Computed properties of Ba2ZnH6 (P-3m1)

Ba2ZnH6 was built from Ba2MgH6 (P-3m1) by replacing Mg by Zn.

Method
We optimised the atoms and lattice with plane-wave r2SCAN in our DFT code, keeping the symmetry. We then ran the hybrid HSE06 (VASP) and WC+SOC (GPAW) on the result. For comparison we relaxed it with PBEsol (our DFT code).

Computing times, on virtual CPUs of a shared AMD EPYC server
Method | k-points | One run
r2SCAN (our DFT code) | 5×5×6 | 19 s on 1 CPU
PBEsol (our DFT code) | 5×5×6 | 14 s on 1 CPU
WC+SOC (GPAW) | 5×5×6 | not given
revTPSS (VASP) | 5×5×6 | not given
TM (VASP) | 5×5×6 | not given
DD-PBE0 (VASP) | 3×3×3 | not given
HSE06 (VASP) | 3×3×3 | not given
RPA@r2SCAN (VASP) | n/a | not given
One run is the wall time to compute the 9-atom cell from scratch, at fixed geometry with those k-points, plus any analysis of its bands, orbitals and charges, which differs between methods. One run of DD-PBE0 (VASP) leaves out the run for its permittivity. The RPA's time for a cell covers about twenty starts of its program, on the primitive cell and several k-meshes, which count as one run.

Structure
{"space_group": "P-3m1 (No. 164)", "abc_angstrom": [5.522, 5.522, 4.561], "angles": [90, 90, 120], "sites": [["H", "6i", 0.3257, 0.1629, 0.2181], ["Zn", "1a", 0, 0, 0], ["Ba", "2d", 0.3333, 0.6667, 0.2614]]}

Zn has 6 H at 1.85 Å.

Stability
At 0 K, r2SCAN finds no imaginary vibration at the zone centre. The RPA's numerical error is about 5 meV per atom in a crystal with a clear gap and 15 in one without, or at times three times that, so it doesn't resolve smaller differences. In RPA@r2SCAN (VASP), at the r2SCAN geometry, this crystal's formation energy from the elements is −0.425 eV/atom.

Properties
Band gap (eV): r2SCAN gives 1.96, HSE06 gives 2.49, PBEsol gives 1.30, WC+SOC gives 1.27
Formation energy (eV/atom): r2SCAN gives −0.463, PBEsol gives −0.428
Volume per atom (Å³): r2SCAN gives 13.38, PBEsol gives 12.77
Mean static permittivity: r2SCAN gives 15.5, PBEsol gives 15.6
Bulk modulus (GPa): PBEsol gives 46
Harmonic-mean electron mass (m_e): r2SCAN gives 0.381, PBEsol gives 0.360, WC+SOC gives 0.359
Harmonic-mean hole mass (m_e): r2SCAN gives 0.58, PBEsol gives 0.50, WC+SOC gives 0.43
Mean electronic permittivity: r2SCAN gives 5.25, PBEsol gives 6.27
Shear modulus (GPa): PBEsol gives 35
Debye temperature from elasticity (K): PBEsol gives 370

In r2SCAN the gap is indirect; the valence edge is mainly H s. The machine-learned potential SevenNet-0 disagrees on the shear modulus, giving 18 GPa. The cohesive energies that follow leave out zero-point motion and spin-orbit coupling. Auxiliary-field quantum Monte Carlo (AFQMC, in our DFT code with VASP) gives a cohesive energy of 2.56 ± 0.06 eV/atom at the r2SCAN geometry, while PBEsol gives 2.61, r2SCAN gives 2.63, Hartree-Fock gives 1.79 and the RPA on Hartree-Fock's orbitals gives 2.40.